Crystal record: TiCo2Se3 (P21/m)

The starting structure is a calculated one from the Alexandria database (agm002322628).

Structure relaxed by r2SCAN+rVV10 in our DFT code. Also run on that structure: the hybrid HSE06 (our DFT code) and GAM (VASP). Relaxed separately: rVV10 (our DFT code).

Computing times, on virtual CPUs of a shared AMD EPYC server
Method | k-points | One run
r2SCAN+rVV10 (our DFT code) | 5×9×4 | 87 s on 4 CPUs
r2SCAN+rVV10 (VASP) | 5×9×4 | not given
rVV10 (our DFT code) | 5×9×4 | 91 s on 2 CPUs
GAM (VASP) | 5×9×4 | not given
r2SCAN (our DFT code) | 5×9×4 | 1.7 min on 2 CPUs
HSE06 (our DFT code) | 5×9×4 | 3 min on 16 CPUs
PBEsol+DMFT (w2dynamics) | 10×6×4 | not given
One run is the wall time to compute the 12-atom cell from scratch, at fixed geometry with those k-points, plus any analysis of its bands, orbitals and charges, which differs between methods. DMFT's k-points and times are for primitive cells, which can have fewer atoms, and one run covers its bands and all the iterations of its loop.

r2SCAN+rVV10 tends to overstate a metal's moments. HSE06 tends to make a metal's bands too wide and its moments too large, so a GGA is often nearer to measurement. GAM is a nonseparable gradient functional of the Minnesota family, made for molecules, including those with transition metals. The density of states is a broadened average over interpolated bands, and can be 20% or more from the value at the Fermi level itself. Bulk TiCo2Se3 was computed with parallel spins. At its relaxed geometry under rVV10, the lower of two antiparallel starts ends about 20 meV per magnetic atom higher, and no other order was tried. That test may not hold for r2SCAN+rVV10, which finds much larger moments.

data_TiCo2Se3
_symmetry_space_group_name_H-M 'P21/m'
_symmetry_Int_Tables_number 11
_cell_length_a 7.076
_cell_length_b 3.521
_cell_length_c 9.679
_cell_angle_alpha 90
_cell_angle_beta 103.23
_cell_angle_gamma 90
loop_
_atom_site_label
_atom_site_fract_x
_atom_site_fract_y
_atom_site_fract_z
Ti1 0.7581 0.25 0.2899
Co1 0.0344 0.75 0.4304
Co2 0.5901 0.75 0.085
Se1 0.4117 0.25 0.1643
Se2 0.2797 0.25 0.5108
Se3 0.0645 0.25 0.8252

Method | Formation energy (eV/atom) | Spin moment per atom (μB) | Volume per atom (Å³) | Density of states within 0.4 eV of E_F (states/eV per atom)
r2SCAN+rVV10 | −0.675 | 0.63 | 19.56 | 0.40
HSE06 | n/a | 0.67 | n/a | 0.17
rVV10 | −0.521 | 0.35 | 19.38 | 0.88
GAM | n/a | 0.60 | n/a | 0.72

It has no band gap in r2SCAN+rVV10, and the states at the Fermi level are mainly Co d. It has none in HSE06 either. Dynamical mean-field theory (PBEsol+DMFT in w2dynamics; U = 7.3 eV and J = 0.88 eV on Co d; U = 3.7 eV and J = 0.57 eV on Ti d; a static U of 3 eV on Se p) describes the paramagnet at 600 K. Such results depend on U and J, and some true Mott insulators stay metals. The paramagnet is a metal whose quasiparticles are damped, so its mass enhancement is rough. It has a mass enhancement of 2.9 and unscreened d moments of up to 1.2 μB.